Relaxed structures: NbAuAl

Films of NbAuAl with (11-20) faces were cut to different thicknesses. Each has the bulk's composition, and bare surfaces. The in-plane lattice was held at the bulk's, and all atoms relaxed.

The (11-20) surface of NbAuAl (P-6m2), 6.6 Å film, relaxed in r2SCAN:
9
Lattice="3.0374 0 0 0 7.596 0 0 0 17.3739" pbc="T T F"
Al 1.519 6.261 6.374
Au 1.519 1.306 6.504
Nb 0 3.806 6.626
Al 1.519 2.553 8.687
Au 1.519 5.135 8.687
Nb 0 7.546 8.687
Nb 0 3.806 10.748
Au 1.519 1.306 10.87
Al 1.519 6.261 11

The (11-20) surface of NbAuAl (P-6m2), 6.6 Å film, relaxed in PBEsol:
9
Lattice="2.9997 0 0 0 7.576 0 0 0 17.3739" pbc="T T F"
Al 1.5 6.243 6.368
Au 1.5 1.298 6.512
Nb 0 3.782 6.64
Al 1.5 2.555 8.687
Au 1.5 5.137 8.687
Nb 0 7.542 8.687
Nb 0 3.782 10.734
Au 1.5 1.298 10.862
Al 1.5 6.243 11.006

The (11-20) surface of NbAuAl (P-6m2), 8.7 Å film, relaxed in r2SCAN:
12
Lattice="3.0374 0 0 0 7.596 0 0 0 19.5608" pbc="T T F"
Au 1.519 1.317 6.386
Al 1.519 6.186 6.4
Nb 0 3.768 6.649
Nb 0 0.016 8.46
Al 1.519 2.595 8.688
Au 1.519 5.108 8.792
Au 1.519 1.31 10.768
Al 1.519 6.393 10.872
Nb 0 3.814 11.101
Nb 0 7.566 12.911
Al 1.519 2.388 13.161
Au 1.519 5.115 13.174

The (11-20) surface of NbAuAl (P-6m2), 8.7 Å film, relaxed in PBEsol:
12
Lattice="2.9997 0 0 0 7.576 0 0 0 19.5608" pbc="T T F"
Au 1.5 1.31 6.41
Al 1.5 6.175 6.397
Nb 0 3.749 6.66
Nb 0 0.02 8.48
Al 1.5 2.588 8.698
Au 1.5 5.099 8.781
Au 1.5 1.311 10.78
Al 1.5 6.376 10.863
Nb 0 3.808 11.081
Nb 0 7.537 12.901
Al 1.5 2.387 13.164
Au 1.5 5.098 13.151

The (11-20) surface of NbAuAl (P-6m2), 10.9 Å film, relaxed in r2SCAN:
15
Lattice="3.0374 0 0 0 7.596 0 0 0 21.7478" pbc="T T F"
Au 1.519 1.307 6.434
Al 1.519 6.201 6.381
Nb 0 3.771 6.66
Nb 0 7.592 8.534
Al 1.519 2.54 8.706
Au 1.519 5.111 8.741
Au 1.519 1.282 10.874
Nb 0 3.834 10.874
Al 1.519 6.407 10.874
Al 1.519 2.54 13.042
Au 1.519 5.111 13.007
Nb 0 7.592 13.214
Nb 0 3.771 15.088
Au 1.519 1.307 15.313
Al 1.519 6.201 15.367

The (11-20) surface of NbAuAl (P-6m2), 10.9 Å film, relaxed in PBEsol:
15
Lattice="2.9997 0 0 0 7.576 0 0 0 21.7478" pbc="T T F"
Al 1.5 6.186 6.384
Au 1.5 1.296 6.458
Nb 0 3.748 6.668
Nb 0 0.001 8.554
Al 1.5 2.541 8.717
Au 1.5 5.103 8.737
Au 1.5 1.278 10.874
Nb 0 3.831 10.874
Al 1.5 6.386 10.874
Al 1.5 2.541 13.031
Au 1.5 5.103 13.01
Nb 0 0.001 13.194
Nb 0 3.748 15.08
Au 1.5 1.296 15.29
Al 1.5 6.186 15.364

The (11-20) surface of NbAuAl (P-6m2), 13.1 Å film, relaxed in r2SCAN:
18
Lattice="3.0374 0 0 0 7.596 0 0 0 23.9347" pbc="T T F"
Au 1.519 1.303 6.415
Al 1.519 6.194 6.376
Nb 0 3.767 6.639
Nb 0 7.594 8.507
Al 1.519 2.566 8.686
Au 1.519 5.118 8.746
Au 1.519 1.265 10.81
Nb 0 3.821 10.912
Al 1.519 6.352 10.899
Nb 0 0.023 13.022
Al 1.519 2.554 13.035
Au 1.519 5.063 13.125
Au 1.519 1.32 15.188
Al 1.519 6.364 15.249
Nb 0 3.796 15.428
Nb 0 7.565 17.296
Au 1.519 5.101 17.519
Al 1.519 2.396 17.559

The (11-20) surface of NbAuAl (P-6m2), 13.1 Å film, relaxed in PBEsol:
18
Lattice="2.9997 0 0 0 7.576 0 0 0 23.9347" pbc="T T F"
Au 1.5 1.291 6.441
Al 1.5 6.178 6.381
Nb 0 3.741 6.65
Nb 0 0.004 8.532
Al 1.5 2.561 8.701
Au 1.5 5.106 8.742
Au 1.5 1.269 10.823
Nb 0 3.817 10.914
Al 1.5 6.338 10.893
Nb 0 0.029 13.02
Al 1.5 2.55 13.042
Au 1.5 5.057 13.112
Au 1.5 1.318 15.192
Al 1.5 6.349 15.234
Nb 0 3.792 15.403
Nb 0 7.529 17.285
Au 1.5 5.079 17.494
Al 1.5 2.39 17.553
